Relaxed structures: CoPt

One point defect at a time was put into CoPt: Co vacancy; Pt-on-Co antisite; Pt vacancy. The perfect cell has 32 atoms. Its lattice was held, and the atoms relaxed.

A neutral Co vacancy in CoPt (P4/mmm), 32-atom cell, spin-polarized, relaxed in PBEsol (Quantum ESPRESSO):
{"group": "I4/mmm", "cell": {"a": 7.517, "c": 14.629}, "sites": [["Co", "2b", 0, 0, 0.5], ["Co", "4c", 0, 0.5, 0], ["Co", "4d", 0, 0.5, 0.25], ["Co", "4e", 0, 0, 0.2479], ["Co", "8f", 0.25, 0.25, 0.25], ["Co", "8h", 0.2474, 0.2474, 0.5], ["Pt", "16n", 0, 0.2488, 0.1236], ["Pt", "16n", 0, 0.25, 0.3745]]}

A neutral Pt-on-Co antisite in CoPt (P4/mmm), 32-atom cell, spin-polarized, relaxed in PBEsol (Quantum ESPRESSO):
{"group": "I4/mmm", "cell": {"a": 7.517, "c": 14.629}, "sites": [["Co", "2b", 0, 0, 0.5], ["Co", "4c", 0, 0.5, 0], ["Co", "4d", 0, 0.5, 0.25], ["Co", "4e", 0, 0, 0.2503], ["Co", "8f", 0.25, 0.25, 0.25], ["Co", "8h", 0.2474, 0.2474, 0.5], ["Pt", "2a", 0, 0, 0], ["Pt", "16n", 0, 0.2492, 0.3752], ["Pt", "16n", 0, 0.2534, 0.1282]]}

A neutral Pt vacancy in CoPt (P4/mmm), 32-atom cell, spin-polarized, relaxed in PBEsol (Quantum ESPRESSO):
{"group": "I4/mmm", "cell": {"a": 7.517, "c": 14.629}, "sites": [["Co", "16n", 0, 0.2442, 0.3773], ["Co", "16n", 0, 0.2488, 0.1247], ["Pt", "2a", 0, 0, 0], ["Pt", "4c", 0, 0.5, 0], ["Pt", "4d", 0, 0.5, 0.25], ["Pt", "4e", 0, 0, 0.2513], ["Pt", "8f", 0.25, 0.25, 0.25], ["Pt", "8h", 0.2443, 0.2443, 0.5]]}
